Crystal record: InPbSe (R-3m)

This crystal was built from GaPbTe (R-3m; itself made from GaGeTe by substitution) by replacing Ga by In, then replacing Te by Se.

VASP relaxed the cell in rev-vdW-DF2, with PBE PAW potentials (Se, In_d, Pb_d), a 450 eV cutoff, Gaussian smearing of 0.1 eV.

Computing times, on virtual CPUs of a shared server
Method | k-points | One run
rev-vdW-DF2 (VASP) | 9×9×9 | 2.8 min on 6 CPUs
r2SCAN+rVV10 (VASP) | 9×9×9 | 7.9 min on 6 CPUs
One run is the wall time to compute the 6-atom cell from scratch, at fixed geometry with those k-points, plus any analysis of its bands, orbitals and charges, which differs between methods.

A machine-learned potential finds that this structure, once disturbed, distorts and gains at least 78 meV per atom. The density of states is a broadened average over interpolated bands, and can be 20% or more from the value at the Fermi level itself.

The crystal is trigonal (R-3m). Its primitive cell in fractional coordinates:
a, b, c = 4.25, 4.25, 13.057 Å; α, β, γ = 99.37°, 90°, 60°
In 0.2335 0.533 0.2996
In 0.7665 0.467 0.7004
Se 0.1304 0.7392 0.6088
Se 0.8696 0.2608 0.3912
Pb 0.311 0.378 0.067
Pb 0.689 0.622 0.933

At 0 K, local-orbital LDA in the program CP2K finds no imaginary vibration at the zone centre.

Formation energy (eV/atom): rev-vdW-DF2 gives −0.107
Volume per atom (Å³): rev-vdW-DF2 gives 33.43
Density of states at E_F (states/eV per atom): rev-vdW-DF2 gives 0.44

It has no band gap in rev-vdW-DF2, and the states at the Fermi level are mainly Pb p, Se p and In s. Local-orbital LDA in the program CP2K disagrees on the density of states at E_F, giving 0.18 states/eV per atom.